Crystal record: FeSe4 (C2/m)

FeSe4 was built from RuO4 (C2/c) by replacing O by Se, then replacing Ru by Fe.

How was it computed?
r2SCAN: meta-GGA DFT (VASP), gave the structure
PBEsol: plane-wave DFT (GPAW), relaxed for itself
PET-OMat-S: machine-learned potential, relaxed for itself

Computing times, on virtual CPUs of a shared Intel Xeon server
Method | k-points | One run
r2SCAN (VASP) | 11×11×8 | not given
r2SCAN (GPAW) | 11×11×8 | 5.6 min on 8 CPUs
PBEsol (GPAW) | 11×11×8 | 2 min on 6 CPUs
TASK (VASP) | 11×11×8 | not given
SCAN (VASP) | 11×11×8 | not given
PET-OMat-S | n/a | under 1 s on 1 CPU
PBEsol+DMFT (w2dynamics) | 10×8×10 | not given
One run is the wall time to compute the 5-atom cell from scratch, at fixed geometry with those k-points, plus any analysis of its bands, orbitals and charges, which differs between methods. DMFT's k-points and times are for primitive cells, which can have fewer atoms, and one run covers its bands and all the iterations of its loop.

The properties listed below are for a state with no moment on Fe.

Where are the atoms?
The crystal is monoclinic (C2/m). Its primitive cell in fractional coordinates:
a, b, c = 6.059, 6.059, 4.948 Å; α, β, γ = 101.34°, 101.34°, 34.97°
Se 0.0597 0.0597 0.8207
Se 0.9403 0.9403 0.1793
Se 0.6819 0.6819 0.3753
Se 0.3181 0.3181 0.6247
Fe 0.5 0.5 0.5

Fe has 6 Se at 2.31 to 2.42 Å.

What does the calculation predict?
Property | Method and value
Formation energy (eV/atom) | r2SCAN gives −0.058, PBEsol gives −0.180, PET-OMat-S gives −0.121
Volume per atom (Å³) | r2SCAN gives 20.37, PBEsol gives 19.33, PET-OMat-S gives 20.14

It has no band gap in r2SCAN. Dynamical mean-field theory (PBEsol+DMFT in w2dynamics; U = 6.6 eV and J = 0.82 eV on Fe d; a static U of 3 eV on Se p) describes the paramagnet at 600 K. Such results depend on U and J, and some true Mott insulators stay metals. The paramagnet is a Fermi liquid. It has a mass enhancement of 1.3 and no large unscreened d moment.

What is known of its stability?
At 0 K, PET-OMat-S finds it unstable against strain.